Relaxed structures from a DFT study of C on Pb's site in Pb2ZrTiO6 (R3m)

They can include metastable forms and reference structures, such as a clean host or a free molecule. Learned potentials proposed many of the starting structures, and made any amorphous part.

A periodic cell (CO36Pb11Ti6Zr6, charge -2), relaxed in r2SCAN:
60
Lattice="5.7339 -6.621 -4.7477 -2.867 8.2762 -4.7477 5.7339 6.621 4.7477" pbc="T T T"
C 3.663 2.66 -7.879
O 4.609 2.28 -7.099
Ti 2.781 1.625 -6.252
O 5.736 -1.661 -5.373
O 1.392 5.729 -5.359
O 4.283 5.664 -5.384
O 7.072 5.677 -5.327
O 2.683 3.185 -5.158
O 4.071 0.654 -5.058
Pb 0.08 3.366 -4.993
Pb 2.891 -1.472 -4.907
Pb 5.878 3.486 -4.86
Zr 5.73 0.063 -3.965
Zr 2.908 4.954 -3.97
Zr 8.623 5.142 -3.921
O 1.23 4.231 -2.958
O 4.123 9.07 -2.952
O 4.28 -1.049 -2.884
O 7.155 -1.023 -2.888
O 7.081 4.048 -2.897
O 2.738 6.686 -2.893
O 1.544 9.095 -2.948
O 5.69 1.703 -2.842
O 4.301 4.01 -2.85
O 8.564 6.716 -2.758
Pb 5.697 -2.995 -2.569
Pb 3.008 1.737 -2.62
Pb 0.242 6.408 -2.562
Pb 8.655 1.971 -2.533
Pb 5.728 6.813 -2.462
O 6.781 8.909 -2.504
Ti 2.819 -1.648 -1.557
Ti 0.035 3.256 -1.561
Ti 2.842 8.312 -1.571
Ti 8.627 -1.585 -1.54
Ti 5.743 3.336 -1.514
O 1.577 2.666 -0.743
O 2.912 -0.035 -0.615
O 4.327 2.419 -0.594
O 7.151 2.447 -0.597
O 1.364 7.482 -0.611
O 4.264 7.484 -0.609
O 2.774 9.927 -0.591
O 4.314 12.35 -0.563
O 8.472 -0.087 -0.514
O 10.077 2.457 -0.548
O 5.62 4.885 -0.491
O 7.084 7.255 -0.528
Pb 5.76 0.123 -0.113
Pb 2.87 4.869 -0.079
Zr 2.844 1.616 0.728
Zr 8.687 1.643 0.823
Zr 5.707 6.618 0.904
O 2.892 3.346 1.769
O 5.733 8.412 1.828
O 8.514 3.326 1.897
O 4.155 5.742 1.906
O 7.243 5.713 1.862
O 4.217 10.658 1.907
Pb 5.747 3.232 2.223

A periodic cell (CO36Pb11Ti6Zr6, charge +2), relaxed in HSE06:
60
Lattice="5.7339 -6.621 -4.7477 -2.867 8.2762 -4.7477 5.7339 6.621 4.7477" pbc="T T T"
O 3.341 0.39 -8.254
O 4.107 2.369 -7.752
Ti 2.749 1.718 -6.106
O 4.265 0.767 -5.416
O 5.705 -1.718 -5.268
O 1.374 5.847 -5.298
O 4.298 5.785 -5.339
O 7.114 5.76 -5.322
O 2.847 3.215 -5.171
Pb 5.759 3.424 -4.797
O -0.8 8.022 -4.781
Zr 2.889 5.068 -3.957
Zr 5.591 0.087 -3.89
C -1.636 7.986 -3.819
O 7.104 -0.917 -2.901
O 5.832 1.819 -2.935
O 1.402 4.129 -2.86
O 4.335 4.07 -2.88
O 2.942 6.75 -2.862
O 1.462 9.057 -2.871
O 4.193 9.19 -2.882
O 4.141 -0.814 -2.798
O 7.097 4.251 -2.843
O 7.161 8.883 -2.659
Pb 5.918 -2.956 -2.587
Pb 2.812 2.056 -2.565
Pb 8.52 1.687 -2.447
Pb 0.226 6.339 -2.373
Pb 5.619 6.628 -2.378
Ti 2.839 -1.919 -1.667
Ti 8.706 -1.629 -1.477
Ti 5.788 3.373 -1.517
Ti 2.838 8.276 -1.506
Ti -0.022 3.205 -1.443
O 4.353 12.031 -0.759
O 4.33 2.372 -0.604
O 10.038 2.445 -0.557
O 7.153 2.529 -0.581
O 1.484 2.551 -0.579
O 1.495 7.34 -0.567
O 4.312 7.481 -0.573
O 8.455 -0.003 -0.549
O 5.665 4.94 -0.538
O 7.236 7.266 -0.516
O 2.745 9.861 -0.483
Pb 5.887 0.133 -0.054
Pb 8.568 4.973 -0.119
Pb 2.769 5.147 -0.051
Pb 5.709 9.929 -0.024
Zr 2.898 11.543 0.712
Zr 2.983 1.81 0.806
Zr 8.806 1.508 0.876
Zr 5.727 6.599 0.971
O 8.707 3.37 1.812
O 2.782 3.39 1.906
O 7.178 5.572 1.886
O 4.107 5.796 1.887
O 5.792 8.387 1.881
O 4.354 10.766 1.873
Pb 5.882 3.219 2.128

A periodic cell (CO36Pb11Ti6Zr6, charge +1, net moment 1 μB), relaxed in HSE06:
60
Lattice="5.7339 -6.621 -4.7477 -2.867 8.2762 -4.7477 5.7339 6.621 4.7477" pbc="T T T"
O 4.188 2.662 -7.29
Ti 2.951 1.755 -6.329
O 5.547 -1.56 -5.391
Pb 3.14 -1.406 -5.296
O 4.283 5.654 -5.339
O 4.143 0.834 -5.154
O 1.391 5.742 -5.201
O 7.012 5.729 -5.244
O 2.67 3.163 -5.026
Pb 5.837 3.455 -4.939
Pb 0.24 3.231 -4.841
Zr 5.835 0.061 -3.95
Zr 2.941 5.015 -3.902
Zr 8.509 5.085 -3.899
O 7.141 -0.998 -2.863
O 4.223 -0.861 -2.913
Pb 3.19 1.83 -2.864
O 1.419 9.062 -2.917
O 4.123 9.065 -2.91
O 5.618 1.714 -2.836
O 4.29 4.002 -2.793
O 7.058 4.088 -2.833
O 1.263 4.202 -2.81
O 2.78 6.697 -2.796
Pb 6.111 -3.198 -2.629
Pb 8.756 1.973 -2.563
Pb 0.29 6.542 -2.569
O 8.483 6.633 -2.607
O 7.081 8.983 -2.636
Pb 5.94 6.78 -2.402
Ti 3.25 -1.984 -1.859
Ti 8.686 -1.585 -1.513
Ti 0.075 3.317 -1.511
Ti 5.735 3.324 -1.458
Ti 2.915 8.281 -1.517
C 1.548 -0.914 -1.039
O 9.95 2.545 -0.572
O 1.412 7.492 -0.59
O 2.809 9.978 -0.618
O 8.42 -0.08 -0.473
O 4.229 2.426 -0.532
O 7.024 2.375 -0.532
O 4.241 7.486 -0.474
O 4.127 12.821 -0.514
O 2.015 0.044 -0.357
O 1.334 2.758 -0.389
O 5.623 4.88 -0.406
O 7.051 7.358 -0.391
Pb 5.936 0.131 -0.164
Pb 2.996 4.892 -0.113
Zr 8.767 1.582 0.781
Zr 2.803 1.659 0.825
Zr 5.662 6.674 0.914
O 8.315 3.221 1.912
O 2.814 3.37 1.872
O 4.122 5.764 1.933
O 5.644 8.426 1.922
O 4.183 10.722 1.879
Pb 5.81 2.985 2.052
O 7.038 5.832 2.419

A periodic cell (CO36Pb11Ti6Zr6), relaxed in HSE06:
60
Lattice="5.7339 -6.621 -4.7477 -2.867 8.2762 -4.7477 5.7339 6.621 4.7477" pbc="T T T"
O 3.877 2.558 -8.001
O 3.021 -0.022 -7.411
Ti 2.738 1.554 -6.175
O 5.682 -1.661 -5.388
O 4.518 0.984 -5.446
O 1.413 5.77 -5.272
O 4.283 5.849 -5.298
O 7.084 5.76 -5.272
O 3.018 3.234 -5.201
O 1.695 0.751 -4.951
Pb 5.558 3.33 -4.851
C 5.988 -5.166 -4.142
Zr 8.541 5.107 -3.97
Zr 5.622 0.028 -3.924
Zr 2.766 4.911 -3.873
O 4.306 9.11 -2.959
O 4.167 -0.902 -2.896
O 7.104 -0.92 -2.888
O 5.671 1.772 -2.92
O 7.229 4.006 -2.882
O 4.472 4.194 -2.92
O 3.019 6.683 -2.826
O 1.479 9.012 -2.758
Pb 2.554 1.542 -2.699
Pb 8.317 1.831 -2.577
O 1.514 3.951 -2.645
Pb -0.206 6.538 -2.509
Pb 5.497 6.519 -2.516
Pb 5.789 -2.946 -2.373
O 7.019 8.817 -2.394
Ti -0.201 3.371 -1.735
Ti 8.696 -1.679 -1.503
Ti 5.656 3.313 -1.528
Ti 2.824 8.213 -1.495
Ti 2.833 -1.571 -1.428
O 9.786 2.661 -0.815
O 7.01 2.431 -0.64
O 4.185 2.57 -0.56
O 5.76 4.962 -0.568
O 4.448 7.481 -0.59
O 3.043 9.866 -0.586
O 4.363 12.305 -0.606
O 2.872 -0.032 -0.515
O 8.547 -0.036 -0.547
O 1.6 7.373 -0.469
Pb 5.536 9.775 -0.354
O 0.944 2.151 -0.267
Pb 6.096 0.017 -0.068
Pb 8.496 4.789 -0.083
Pb 2.703 4.991 -0.013
Zr 9.105 1.489 0.784
Zr 3.071 1.642 0.824
Zr 5.663 6.522 0.936
O 8.583 3.236 1.749
O 4.478 10.776 1.744
O 4.093 5.686 1.843
O 2.682 3.318 1.868
O 5.795 8.34 1.869
O 7.21 5.684 1.95
Pb 6.205 3.047 2.11

A periodic cell (CO36Pb11Ti6Zr6, charge -1, net moment 1 μB), relaxed in HSE06:
60
Lattice="5.7339 -6.621 -4.7477 -2.867 8.2762 -4.7477 5.7339 6.621 4.7477" pbc="T T T"
O 3.89 2.541 -7.953
O 2.999 -0.014 -7.4
Ti 2.737 1.551 -6.175
O 4.505 1.032 -5.432
O 5.655 -1.543 -5.344
O 1.407 5.778 -5.277
O 7.079 5.756 -5.289
O 4.274 5.857 -5.31
O 2.996 3.251 -5.201
O 1.709 0.722 -4.957
Pb 5.549 3.311 -4.856
C 6.001 -5.19 -4.106
Zr 5.625 0.029 -3.942
Zr 2.775 4.925 -3.885
Zr 8.554 5.081 -3.947
O 4.306 9.104 -2.987
O 4.167 -0.891 -2.886
O 7.103 -0.904 -2.876
O 5.645 1.797 -2.921
O 7.22 3.996 -2.875
O 4.471 4.211 -2.933
O 3.015 6.69 -2.831
O 1.5 9.036 -2.774
Pb 2.553 1.534 -2.748
O 1.533 3.959 -2.65
Pb 8.371 1.836 -2.534
Pb -0.256 6.449 -2.493
Pb 5.51 6.519 -2.52
Pb 5.767 -2.934 -2.376
O 7.011 8.798 -2.387
Ti -0.117 3.293 -1.682
Ti 5.649 3.301 -1.551
Ti 8.703 -1.699 -1.519
Ti 2.833 8.213 -1.508
Ti 2.815 -1.559 -1.433
O 9.754 2.648 -0.775
O 6.985 2.415 -0.64
O 4.173 2.582 -0.568
O 5.763 4.957 -0.599
O 4.442 7.47 -0.611
O 3.055 9.879 -0.608
O 4.346 12.341 -0.619
O 2.867 -0.013 -0.528
O 8.547 -0.04 -0.55
O 1.622 7.414 -0.446
O 0.967 2.114 -0.225
Pb 5.511 9.799 -0.237
Pb 6.107 0.029 -0.096
Pb 8.564 4.756 -0.098
Pb 2.674 5.012 -0.023
Zr 9.09 1.474 0.81
Zr 3.081 1.643 0.815
Zr 5.674 6.492 0.908
O 4.451 10.825 1.699
O 8.582 3.236 1.758
O 4.092 5.681 1.826
O 5.807 8.291 1.805
O 2.682 3.327 1.861
O 7.215 5.669 1.945
Pb 6.212 3.045 2.121

A periodic cell (CO36Pb11Ti6Zr6, charge -2), relaxed in HSE06:
60
Lattice="5.7339 -6.621 -4.7477 -2.867 8.2762 -4.7477 5.7339 6.621 4.7477" pbc="T T T"
O 4.281 2.38 -7.481
O 3.199 -0.231 -7.317
O 1.515 2.922 -7.159
Ti 2.887 1.598 -6.259
O 5.658 -1.694 -5.405
O 4.368 5.75 -5.38
O 1.518 5.785 -5.372
O 4.414 0.799 -5.275
O 7.163 5.791 -5.334
O 3.116 3.209 -5.067
Pb 2.966 -1.572 -4.928
Pb 5.502 3.364 -4.908
Zr 8.537 5.054 -3.955
Zr 5.798 0.066 -3.95
Zr 2.775 4.886 -3.939
C 7.315 8.513 -3.131
O 7.235 -1.063 -2.981
O 4.345 -0.916 -2.927
O 5.734 1.749 -2.874
O 7.191 4.023 -2.879
O 1.32 4.114 -2.86
O 4.481 4.245 -2.872
O 3.029 6.712 -2.918
O 1.581 9.08 -2.927
O 4.299 9.071 -2.923
O 1.596 -0.783 -2.837
Pb 8.594 1.93 -2.559
Pb 5.815 -2.971 -2.515
Pb 2.824 1.432 -2.516
Pb -0.205 6.495 -2.512
Pb 5.474 6.466 -2.512
Ti 2.789 -1.779 -1.584
Ti 8.647 -1.547 -1.527
Ti 0.026 3.233 -1.529
Ti 5.721 3.29 -1.531
Ti 2.864 8.247 -1.539
O 8.426 0.013 -0.724
O 3.006 -0.009 -0.622
O 1.45 2.511 -0.563
O 4.358 2.521 -0.583
O 7.173 2.493 -0.602
O 10.006 2.52 -0.617
O 5.76 4.965 -0.574
O 1.557 7.428 -0.562
O 4.371 7.484 -0.598
O 2.943 9.909 -0.642
O 7.276 7.422 -0.485
O 4.446 12.357 -0.481
Pb 5.675 -0.041 -0.07
Pb 5.544 9.867 -0.076
Pb 2.925 4.797 -0.049
Zr 8.575 1.679 0.748
Zr 2.726 1.491 0.808
Zr 5.763 6.582 0.865
O 3.005 3.289 1.785
O 8.558 3.464 1.844
O 4.224 5.689 1.818
O 4.332 10.535 1.752
O 5.803 8.336 1.865
Pb 5.451 3.11 2.167

A periodic cell (CO36Pb11Ti6Zr6, charge -3, net moment 1 μB), relaxed in HSE06:
60
Lattice="5.7339 -6.621 -4.7477 -2.867 8.2762 -4.7477 5.7339 6.621 4.7477" pbc="T T T"
O 4.157 2.536 -7.438
Ti 2.963 1.643 -6.285
O 5.954 -1.531 -5.339
O 4.313 5.608 -5.276
O 1.421 5.793 -5.309
O 4.255 0.809 -5.24
O 2.709 3.212 -5.15
O 7.088 5.717 -5.232
Pb 0.28 3.219 -4.92
Pb 5.931 3.388 -4.781
O 4.489 -3.63 -4.725
Zr 5.7 0.004 -3.851
Zr 8.694 5.066 -3.859
Zr 2.964 4.913 -3.83
O 0.269 1.789 -3.028
O 4.198 -0.951 -2.894
O 7.102 4.105 -2.901
O 1.292 4.214 -2.903
O 4.084 9.162 -2.89
O 7.142 -0.979 -2.798
O 5.755 1.722 -2.802
O 2.8 6.705 -2.847
O 1.412 9.011 -2.822
O 4.354 4.044 -2.725
O 8.513 6.672 -2.722
O 7.037 9.002 -2.612
Pb 2.663 1.485 -2.485
Pb 8.546 1.818 -2.497
Pb 5.933 -3.234 -2.402
Pb 0.25 6.521 -2.424
Pb 6.025 6.67 -2.443
Ti 2.877 -1.712 -1.461
Ti 0.019 3.293 -1.544
Ti 2.9 8.28 -1.46
Ti 8.675 -1.623 -1.415
Ti 5.674 3.26 -1.44
C 10.225 1.904 -0.779
O 2.887 -0.019 -0.574
O 7.255 2.489 -0.601
O 1.581 2.595 -0.607
O 2.811 9.937 -0.555
O 5.774 4.906 -0.456
O 7.166 7.325 -0.513
O 1.455 7.506 -0.519
O 4.301 7.504 -0.536
O 4.337 12.38 -0.493
O 4.442 2.428 -0.407
O 8.316 -0.217 -0.336
Pb 5.756 0.021 0.001
Pb 2.703 4.814 0.012
Pb 8.462 5.062 -0.027
Zr 2.787 1.547 0.879
Zr 8.682 1.6 0.867
Zr 5.648 6.576 0.911
O 2.783 3.361 1.852
O 7.234 5.803 1.911
O 8.348 3.371 1.955
O 4.139 5.824 2.023
O 4.276 10.646 2.035
Pb 5.93 3.179 2.276

A periodic cell (CO36Pb11Ti6Zr6, charge -4), relaxed in HSE06:
60
Lattice="5.7339 -6.621 -4.7477 -2.867 8.2762 -4.7477 5.7339 6.621 4.7477" pbc="T T T"
O 4.164 2.507 -7.446
Ti 2.957 1.619 -6.302
O 5.958 -1.55 -5.362
O 1.437 5.779 -5.366
O 4.229 0.767 -5.261
O 4.33 5.586 -5.302
O 7.095 5.709 -5.265
O 2.715 3.175 -5.154
Pb 0.285 3.2 -4.939
Pb 5.937 3.354 -4.824
O 4.412 -3.556 -4.712
Zr 5.749 -0.001 -3.892
Zr 2.954 4.913 -3.882
Zr 8.67 5.046 -3.886
O 1.281 4.205 -2.959
O 4.218 -0.977 -2.944
O 5.674 1.722 -2.859
O 7.019 4.141 -2.916
O 2.781 6.693 -2.87
O 1.433 9.027 -2.866
O 4.09 9.134 -2.913
O 7.127 -1.014 -2.808
O 4.276 4.006 -2.734
O 8.478 6.657 -2.746
O 7.038 8.99 -2.593
Pb 8.747 1.77 -2.502
Pb 0.238 6.42 -2.464
Pb 6.004 6.658 -2.452
Pb 5.87 -3.187 -2.449
Pb 2.897 1.64 -2.44
Ti 2.841 -1.705 -1.485
Ti 8.685 -1.639 -1.451
Ti -0.032 3.191 -1.53
Ti 5.741 3.271 -1.47
Ti 2.908 8.251 -1.492
C 10.272 1.852 -0.755
O 2.911 -0.027 -0.602
O 7.229 2.473 -0.616
O 1.658 2.626 -0.625
O 1.424 7.511 -0.566
O 4.281 7.482 -0.568
O 2.802 9.935 -0.585
O 4.428 2.38 -0.495
O 5.721 4.881 -0.48
O 7.127 7.319 -0.526
O 4.349 12.383 -0.477
O 8.331 -0.232 -0.362
Pb 5.759 0.049 -0.019
Pb 2.737 4.764 -0.049
Pb 8.568 5.015 -0.031
Zr 8.754 1.575 0.816
Zr 2.771 1.534 0.872
Zr 5.715 6.557 0.916
O 5.912 8.399 1.707
O 2.835 3.355 1.822
O 7.223 5.73 1.921
O 8.347 3.337 1.954
O 4.136 5.859 2.009
O 4.244 10.665 2.019
Pb 5.958 3.117 2.226

A periodic cell (CO36Pb11Ti6Zr6, charge +1, net moment 1 μB), relaxed in HSE06:
60
Lattice="5.7339 -6.621 -4.7477 -2.867 8.2762 -4.7477 5.7339 6.621 4.7477" pbc="T T T"
O 4.045 2.48 -8.073
Ti 2.693 1.568 -6.207
O 5.711 -1.675 -5.381
O 4.455 0.968 -5.416
O 3.035 3.266 -5.273
O 1.409 5.766 -5.289
O 7.057 5.758 -5.268
O 4.235 5.854 -5.329
O 1.581 0.847 -5.034
Pb 5.57 3.307 -4.856
Pb 3.14 8.118 -4.831
C 6.358 -5.332 -4.322
Zr 5.635 0.009 -3.918
Zr 2.763 4.867 -3.868
Zr 8.494 5.125 -3.937
O 4.175 -0.912 -2.885
O 7.116 -0.946 -2.906
O 5.728 1.752 -2.901
O 7.185 4.027 -2.857
O 4.474 4.192 -2.927
O 4.241 9.09 -2.928
O 3.004 6.659 -2.844
Pb 2.623 1.502 -2.697
O 1.481 3.922 -2.677
O 8.7 6.633 -2.658
O 1.517 8.991 -2.729
O 7.151 9.012 -2.6
Pb 8.358 1.71 -2.531
Pb -0.187 6.539 -2.464
Pb 5.48 6.459 -2.514
Pb 5.738 -3.041 -2.374
Ti -0.25 3.362 -1.716
Ti 8.655 -1.685 -1.523
Ti 5.758 3.323 -1.541
Ti 2.84 8.225 -1.476
Ti 2.835 -1.572 -1.423
O 8.461 -0.032 -0.599
O 7.102 2.473 -0.6
O 4.28 2.579 -0.589
O 9.895 2.588 -0.64
O 5.791 4.981 -0.573
O 4.41 7.468 -0.587
O 3.045 9.886 -0.562
O 4.329 12.368 -0.561
O 2.943 0.002 -0.539
O 1.586 7.366 -0.473
O 1.132 2.122 -0.357
Pb 5.508 9.798 -0.253
Pb 8.486 4.813 -0.052
Pb 2.691 5.011 -0.038
Zr 8.768 1.525 0.835
Zr 3.242 1.686 0.815
Zr 5.64 6.549 0.933
O 8.464 3.323 1.821
O 4.09 5.695 1.847
O 4.417 10.774 1.803
O 2.726 3.3 1.859
O 5.715 8.36 1.871
O 7.219 5.769 1.95
Pb 6.098 3.172 2.235

A periodic cell (CO36Pb11Ti6Zr6, charge +2), relaxed in DD-RSH-CAM:
60
Lattice="5.7339 -6.621 -4.7477 -2.867 8.2762 -4.7477 5.7339 6.621 4.7477" pbc="T T T"
O 3.366 0.372 -8.261
O 4.128 2.324 -7.735
Ti 2.753 1.728 -6.092
O 4.24 0.75 -5.402
O 5.71 -1.716 -5.294
O 1.364 5.821 -5.322
O 4.295 5.815 -5.345
O 7.111 5.759 -5.313
O 2.867 3.218 -5.166
Pb 5.756 3.426 -4.771
O -0.786 8.025 -4.77
Zr 2.885 5.084 -3.973
Zr 5.586 0.094 -3.889
C -1.612 7.962 -3.817
O 7.102 -0.911 -2.923
O 5.766 1.816 -2.929
O 1.407 4.113 -2.878
O 4.331 4.096 -2.889
O 7.101 4.203 -2.873
O 2.913 6.753 -2.868
O 1.491 9.086 -2.898
O 4.215 9.163 -2.902
O 4.161 -0.872 -2.832
O 7.189 8.895 -2.654
Pb 5.924 -2.94 -2.576
Pb 2.807 2.094 -2.548
Pb 8.521 1.704 -2.405
Pb 0.212 6.322 -2.365
Pb 5.614 6.622 -2.326
Ti 2.839 -1.943 -1.682
Ti 8.722 -1.627 -1.471
Ti 5.77 3.376 -1.524
Ti 2.829 8.265 -1.513
Ti -0.021 3.208 -1.437
O 4.356 12.037 -0.773
O 8.486 0.005 -0.558
O 4.305 2.419 -0.6
O 7.118 2.518 -0.606
O 10.024 2.467 -0.563
O 1.471 2.554 -0.576
O 1.479 7.367 -0.579
O 4.285 7.462 -0.572
O 5.693 4.948 -0.548
O 7.216 7.309 -0.501
O 2.774 9.871 -0.53
Pb 8.562 4.986 -0.096
Pb 5.909 0.15 -0.04
Pb 2.775 5.172 -0.022
Pb 5.705 9.925 0.007
Zr 2.9 11.53 0.694
Zr 2.972 1.826 0.817
Zr 8.836 1.495 0.887
Zr 5.737 6.596 0.991
O 8.661 3.353 1.8
O 4.361 10.755 1.847
O 2.772 3.403 1.913
O 7.196 5.581 1.888
O 4.118 5.782 1.887
O 5.771 8.386 1.896
Pb 5.892 3.17 2.138

A periodic cell (CO36Pb11Ti6Zr6, charge +1, net moment 1 μB), relaxed in DD-RSH-CAM:
60
Lattice="5.7339 -6.621 -4.7477 -2.867 8.2762 -4.7477 5.7339 6.621 4.7477" pbc="T T T"
O 4.193 2.647 -7.299
Ti 2.957 1.763 -6.331
O 5.558 -1.565 -5.403
Pb 3.164 -1.381 -5.282
O 4.285 5.665 -5.335
O 4.143 0.82 -5.177
O 1.392 5.7 -5.189
O 7.006 5.734 -5.234
O 2.687 3.15 -5.031
Pb 5.856 3.464 -4.913
Pb 0.272 3.242 -4.833
Zr 5.844 0.061 -3.944
Zr 2.945 5.019 -3.899
Zr 8.5 5.095 -3.888
O 4.238 -0.86 -2.964
O 7.145 -1.002 -2.861
O 5.611 1.718 -2.855
Pb 3.21 1.831 -2.857
O 4.115 9.049 -2.919
O 1.42 9.052 -2.94
O 4.295 3.992 -2.806
O 7.051 4.088 -2.844
O 1.266 4.176 -2.817
O 2.774 6.681 -2.781
Pb 6.134 -3.198 -2.621
Pb 0.311 6.539 -2.556
O 8.465 6.634 -2.603
O 7.093 8.983 -2.634
Pb 8.754 2.009 -2.539
Pb 5.953 6.793 -2.379
Ti 3.313 -2.011 -1.887
Ti 8.685 -1.583 -1.502
Ti 0.079 3.319 -1.505
Ti 5.725 3.331 -1.461
Ti 2.908 8.274 -1.516
C 1.471 -0.879 -1.038
O 9.951 2.557 -0.572
O 1.41 7.502 -0.603
O 2.807 9.971 -0.633
O 8.426 -0.085 -0.471
O 4.226 2.437 -0.545
O 7.006 2.372 -0.539
O 4.22 7.482 -0.461
O 4.117 12.863 -0.521
O 1.982 0.044 -0.376
O 1.332 2.749 -0.397
O 5.612 4.878 -0.426
O 7.035 7.365 -0.379
Pb 5.953 0.147 -0.155
Pb 3.005 4.871 -0.089
Zr 8.78 1.587 0.791
Zr 2.802 1.658 0.836
Zr 5.627 6.688 0.912
O 8.287 3.189 1.911
O 2.793 3.36 1.87
O 4.115 5.749 1.933
O 5.622 8.429 1.925
O 4.168 10.733 1.881
Pb 5.859 2.978 2.057
O 7.037 5.842 2.433

A periodic cell (CO36Pb11Ti6Zr6), relaxed in DD-RSH-CAM:
60
Lattice="5.7339 -6.621 -4.7477 -2.867 8.2762 -4.7477 5.7339 6.621 4.7477" pbc="T T T"
O 3.911 2.588 -8.027
O 3.027 -0.015 -7.414
Ti 2.732 1.553 -6.152
O 5.648 -1.667 -5.407
O 4.491 0.966 -5.437
O 1.426 5.784 -5.283
O 7.1 5.775 -5.272
O 4.295 5.852 -5.315
O 3.011 3.229 -5.191
O 1.671 0.757 -4.955
Pb 5.536 3.339 -4.824
C 6.019 -5.151 -4.157
Zr 8.541 5.12 -3.967
Zr 5.618 0.038 -3.92
Zr 2.75 4.908 -3.871
O 4.334 9.102 -2.977
O 4.173 -0.912 -2.89
O 7.096 -0.93 -2.909
O 5.653 1.778 -2.933
O 7.214 4.012 -2.91
O 4.457 4.205 -2.923
O 3.027 6.682 -2.831
O 1.516 9.017 -2.775
Pb 2.515 1.528 -2.697
O 1.472 3.964 -2.669
Pb 8.303 1.867 -2.551
Pb -0.238 6.527 -2.477
Pb 5.478 6.512 -2.492
Pb 5.794 -2.939 -2.356
O 7.057 8.82 -2.402
Ti -0.212 3.372 -1.729
Ti 8.711 -1.682 -1.494
Ti 5.626 3.321 -1.535
Ti 2.808 8.194 -1.501
Ti 2.845 -1.559 -1.415
O 9.794 2.648 -0.812
O 6.988 2.452 -0.677
O 4.193 2.573 -0.565
O 5.742 4.958 -0.57
O 4.432 7.476 -0.586
O 3.064 9.85 -0.61
O 4.381 12.305 -0.61
O 2.879 -0.027 -0.518
O 8.558 -0.042 -0.548
O 1.58 7.38 -0.488
O 0.952 2.17 -0.277
Pb 5.502 9.754 -0.318
Pb 6.128 0.025 -0.059
Pb 8.51 4.764 -0.041
Pb 2.713 4.984 0.029
Zr 9.133 1.47 0.79
Zr 3.104 1.648 0.821
Zr 5.656 6.51 0.938
O 8.584 3.218 1.726
O 4.457 10.747 1.742
O 4.092 5.686 1.842
O 2.718 3.328 1.853
O 5.795 8.334 1.872
O 7.223 5.702 1.956
Pb 6.234 3.012 2.138

A periodic cell (CO36Pb11Ti6Zr6, charge -1, net moment 1 μB), relaxed in DD-RSH-CAM:
60
Lattice="5.7339 -6.621 -4.7477 -2.867 8.2762 -4.7477 5.7339 6.621 4.7477" pbc="T T T"
O 3.911 2.568 -7.958
O 3.008 -0.012 -7.404
Ti 2.735 1.555 -6.165
O 4.484 1.018 -5.423
O 5.621 -1.544 -5.341
O 1.42 5.787 -5.289
O 7.092 5.765 -5.289
O 4.283 5.855 -5.321
O 2.999 3.241 -5.186
O 1.696 0.733 -4.96
Pb 5.527 3.317 -4.839
C 6.033 -5.176 -4.11
Zr 5.616 0.033 -3.934
Zr 2.753 4.923 -3.878
Zr 8.544 5.097 -3.945
O 4.342 9.101 -3.007
O 4.169 -0.904 -2.884
O 7.099 -0.91 -2.894
O 5.625 1.81 -2.943
O 7.201 4.011 -2.908
O 4.456 4.22 -2.936
Pb 2.515 1.506 -2.756
O 3.024 6.695 -2.836
O 1.533 9.036 -2.782
O 1.494 3.975 -2.676
Pb 8.355 1.879 -2.526
Pb -0.277 6.445 -2.464
Pb 5.488 6.51 -2.494
Pb 5.772 -2.924 -2.355
O 7.046 8.802 -2.397
Ti -0.124 3.295 -1.678
Ti 5.623 3.303 -1.558
Ti 8.711 -1.695 -1.507
Ti 2.818 8.196 -1.508
Ti 2.827 -1.55 -1.419
O 9.754 2.64 -0.783
O 6.976 2.428 -0.691
O 8.556 -0.042 -0.562
O 4.187 2.576 -0.563
O 5.74 4.955 -0.601
O 4.429 7.458 -0.608
O 3.073 9.868 -0.637
O 4.362 12.331 -0.621
O 2.876 -0.022 -0.513
O 1.601 7.418 -0.463
O 0.987 2.127 -0.224
Pb 5.484 9.787 -0.208
Pb 6.134 0.04 -0.085
Pb 8.572 4.736 -0.066
Pb 2.689 5.007 0.023
Zr 9.117 1.456 0.808
Zr 3.102 1.644 0.82
Zr 5.669 6.476 0.905
O 8.589 3.224 1.73
O 4.421 10.798 1.698
O 4.092 5.681 1.828
O 5.809 8.28 1.806
O 2.711 3.336 1.851
O 7.23 5.696 1.954
Pb 6.24 3.018 2.14

A periodic cell (CO36Pb11Ti6Zr6, charge -2), relaxed in DD-RSH-CAM:
60
Lattice="5.7339 -6.621 -4.7477 -2.867 8.2762 -4.7477 5.7339 6.621 4.7477" pbc="T T T"
O 4.281 2.375 -7.478
O 3.193 -0.215 -7.334
O 1.513 2.924 -7.152
Ti 2.892 1.608 -6.248
O 5.665 -1.703 -5.415
O 1.514 5.778 -5.372
O 4.37 5.765 -5.397
O 4.413 0.781 -5.28
O 7.162 5.785 -5.349
O 3.123 3.225 -5.074
Pb 2.976 -1.568 -4.881
Pb 5.497 3.376 -4.892
Zr 5.811 0.074 -3.944
Zr 2.77 4.886 -3.931
Zr 8.538 5.062 -3.949
C 7.31 8.52 -3.112
O 7.244 -1.059 -2.981
O 4.354 -0.91 -2.936
O 5.74 1.761 -2.892
O 7.19 4.034 -2.886
O 1.323 4.096 -2.87
O 4.487 4.247 -2.883
O 3.026 6.715 -2.922
O 1.581 9.078 -2.931
O 4.288 9.077 -2.944
O 1.599 -0.789 -2.84
Pb 5.817 -2.955 -2.498
Pb 2.822 1.428 -2.475
Pb 8.594 1.938 -2.539
Pb -0.23 6.492 -2.496
Pb 5.458 6.455 -2.492
Ti 2.789 -1.784 -1.576
Ti 8.65 -1.54 -1.53
Ti 0.032 3.232 -1.527
Ti 5.727 3.291 -1.538
Ti 2.858 8.239 -1.534
O 8.442 0.014 -0.731
O 2.943 9.899 -0.651
O 2.996 -0.017 -0.629
O 1.448 2.491 -0.576
O 4.369 2.517 -0.607
O 7.182 2.494 -0.616
O 10.005 2.525 -0.631
O 5.751 4.963 -0.585
O 1.555 7.428 -0.569
O 4.371 7.482 -0.612
O 7.282 7.426 -0.483
O 4.442 12.348 -0.504
Pb 5.531 9.861 -0.058
Pb 5.691 -0.036 -0.039
Pb 2.926 4.788 -0.028
Zr 2.715 1.474 0.812
Zr 8.579 1.685 0.753
Zr 5.769 6.582 0.866
O 4.337 10.546 1.749
O 3.001 3.276 1.762
O 8.571 3.475 1.835
O 4.224 5.68 1.806
O 5.777 8.335 1.859
Pb 5.441 3.1 2.192
